Relaxed structures: Zr4RuRh

Films of Zr4RuRh with (101) faces were cut to different thicknesses. Each has the bulk's composition, and bare surfaces. The in-plane lattice was held at the bulk's, and all atoms relaxed.

The (101) surface of Zr4RuRh (P4/mmm), 6.2 Å film, relaxed in r2SCAN:
12
Lattice="11.0708 0 0 0 3.2956 0 0 0 18.2854" pbc="T T F"
Zr 0.413 1.648 6.489
Zr 6.226 0 6.701
Ru 10.11 0 7.703
Rh 4.759 1.648 7.916
Zr 2.417 0 8.346
Zr 7.979 1.648 8.584
Zr 0.101 1.648 9.702
Zr 5.663 0 9.939
Rh 3.321 1.648 10.369
Ru 9.041 0 10.583
Zr 1.854 0 11.584
Zr 7.667 1.648 11.796

The (101) surface of Zr4RuRh (P4/mmm), 6.2 Å film, relaxed in PBEsol:
12
Lattice="10.901 0 0 0 3.2713 0 0 0 18.2854" pbc="T T F"
Zr 0.477 1.636 6.525
Zr 6.146 0 6.697
Ru 9.992 0 7.74
Rh 4.666 1.636 7.895
Zr 2.379 0 8.377
Zr 7.849 1.636 8.57
Zr 0.107 1.636 9.715
Zr 5.577 0 9.908
Rh 3.29 1.636 10.391
Ru 8.865 0 10.545
Zr 1.81 0 11.589
Zr 7.479 1.636 11.761

The (101) surface of Zr4RuRh (P4/mmm), 9.4 Å film, relaxed in r2SCAN:
18
Lattice="11.0708 0 0 0 3.2956 0 0 0 21.4059" pbc="T T F"
Zr 0.596 1.648 6.498
Zr 6.344 0 6.631
Ru 10.144 0 7.644
Rh 4.692 1.648 7.739
Zr 2.451 0 8.45
Zr 8.024 1.648 8.642
Zr 0.062 1.648 9.584
Zr 5.569 0 9.697
Ru 9.077 0 10.703
Rh 3.541 1.648 10.703
Zr 1.514 0 11.709
Zr 7.021 1.648 11.822
Zr 10.13 1.648 12.764
Zr 4.632 0 12.956
Rh 2.391 1.648 13.666
Ru 8.01 0 13.762
Zr 0.739 0 14.775
Zr 6.487 1.648 14.908

The (101) surface of Zr4RuRh (P4/mmm), 9.4 Å film, relaxed in PBEsol:
18
Lattice="10.901 0 0 0 3.2713 0 0 0 21.4059" pbc="T T F"
Zr 0.652 1.636 6.546
Zr 6.292 0 6.648
Ru 10.015 0 7.683
Rh 4.631 1.636 7.738
Zr 2.424 0 8.487
Zr 7.909 1.636 8.645
Zr 0.078 1.636 9.61
Zr 5.498 0 9.69
Ru 8.938 0 10.703
Rh 3.487 1.636 10.703
Zr 1.477 0 11.716
Zr 6.896 1.636 11.796
Zr 9.966 1.636 12.761
Zr 4.55 0 12.919
Ru 7.86 0 13.723
Rh 2.343 1.636 13.667
Zr 0.682 0 14.758
Zr 6.322 1.636 14.86

The (101) surface of Zr4RuRh (P4/mmm), 12.5 Å film, relaxed in r2SCAN:
24
Lattice="11.0708 0 0 0 3.2956 0 0 0 24.5264" pbc="T T F"
Zr 0.598 1.648 6.51
Zr 6.376 0 6.595
Ru 10.154 0 7.649
Rh 4.71 1.648 7.678
Zr 2.448 0 8.456
Zr 8.036 1.648 8.61
Zr 0.079 1.648 9.614
Zr 5.592 0 9.65
Rh 3.474 1.648 10.621
Ru 9.063 0 10.696
Zr 1.519 0 11.777
Zr 7.045 1.648 11.818
Zr 4.567 0 12.75
Zr 10.112 1.648 12.708
Ru 8.094 0 13.831
Rh 2.612 1.648 13.906
Zr 0.494 0 14.876
Zr 6.007 1.648 14.912
Zr 9.121 1.648 15.916
Zr 3.638 0 16.071
Rh 1.376 1.648 16.849
Ru 7.002 0 16.877
Zr 10.781 0 17.931
Zr 5.488 1.648 18.016

The (101) surface of Zr4RuRh (P4/mmm), 12.5 Å film, relaxed in PBEsol:
24
Lattice="10.901 0 0 0 3.2713 0 0 0 24.5264" pbc="T T F"
Zr 6.335 0 6.635
Zr 0.633 1.636 6.559
Ru 10.02 0 7.7
Rh 4.659 1.636 7.702
Zr 2.426 0 8.486
Zr 7.924 1.636 8.64
Zr 0.103 1.636 9.645
Zr 5.525 0 9.669
Rh 3.441 1.636 10.621
Ru 8.939 0 10.716
Zr 1.501 0 11.78
Zr 6.929 1.636 11.814
Zr 4.492 0 12.747
Zr 9.964 1.636 12.712
Ru 7.954 0 13.811
Rh 2.552 1.636 13.906
Zr 0.468 0 14.857
Zr 5.89 1.636 14.882
Zr 8.97 1.636 15.887
Zr 3.566 0 16.041
Ru 6.874 0 16.827
Rh 1.333 1.636 16.824
Zr 10.558 0 17.892
Zr 5.359 1.636 17.967

The (101) surface of Zr4RuRh (P4/mmm), 15.6 Å film, relaxed in r2SCAN:
30
Lattice="11.0708 0 0 0 3.2956 0 0 0 27.647" pbc="T T F"
Zr 0.57 1.648 6.488
Zr 6.359 0 6.579
Ru 10.136 0 7.636
Rh 4.694 1.648 7.664
Zr 2.432 0 8.436
Zr 8.024 1.648 8.584
Zr 5.58 0 9.634
Zr 0.058 1.648 9.6
Rh 3.46 1.648 10.583
Ru 9.069 0 10.695
Zr 1.506 0 11.759
Zr 7.059 1.648 11.79
Zr 4.585 0 12.731
Zr 10.127 1.648 12.73
Ru 8.08 0 13.823
Rh 2.544 1.648 13.823
Zr 0.504 0 14.916
Zr 6.032 1.648 14.917
Zr 3.583 0 15.888
Zr 9.101 1.648 15.857
Ru 7.091 0 16.952
Rh 1.629 1.648 17.064
Zr 10.58 0 18.013
Zr 5.031 1.648 18.047
Zr 8.136 1.648 19.063
Zr 2.657 0 19.211
Ru 6.023 0 20.011
Rh 0.395 1.648 19.983
Zr 9.801 0 21.068
Zr 4.519 1.648 21.159

The (101) surface of Zr4RuRh (P4/mmm), 15.6 Å film, relaxed in PBEsol:
30
Lattice="10.901 0 0 0 3.2713 0 0 0 27.647" pbc="T T F"
Zr 0.61 1.636 6.55
Zr 6.314 0 6.632
Ru 10.006 0 7.701
Rh 4.644 1.636 7.708
Zr 2.412 0 8.479
Zr 7.913 1.636 8.628
Zr 0.085 1.636 9.643
Zr 5.516 0 9.669
Rh 3.43 1.636 10.606
Ru 8.948 0 10.727
Zr 1.491 0 11.775
Zr 6.951 1.636 11.803
Zr 4.522 0 12.741
Zr 9.985 1.636 12.747
Ru 7.956 0 13.823
Rh 2.505 1.636 13.823
Zr 0.488 0 14.906
Zr 5.927 1.636 14.9
Zr 8.961 1.636 15.844
Zr 3.52 0 15.872
Ru 6.964 0 16.92
Rh 1.581 1.636 17.041
Zr 10.396 0 17.978
Zr 4.926 1.636 18.004
Zr 7.999 1.636 19.019
Zr 2.599 0 19.168
Ru 5.906 0 19.946
Rh 0.367 1.636 19.939
Zr 9.598 0 21.015
Zr 4.401 1.636 21.097
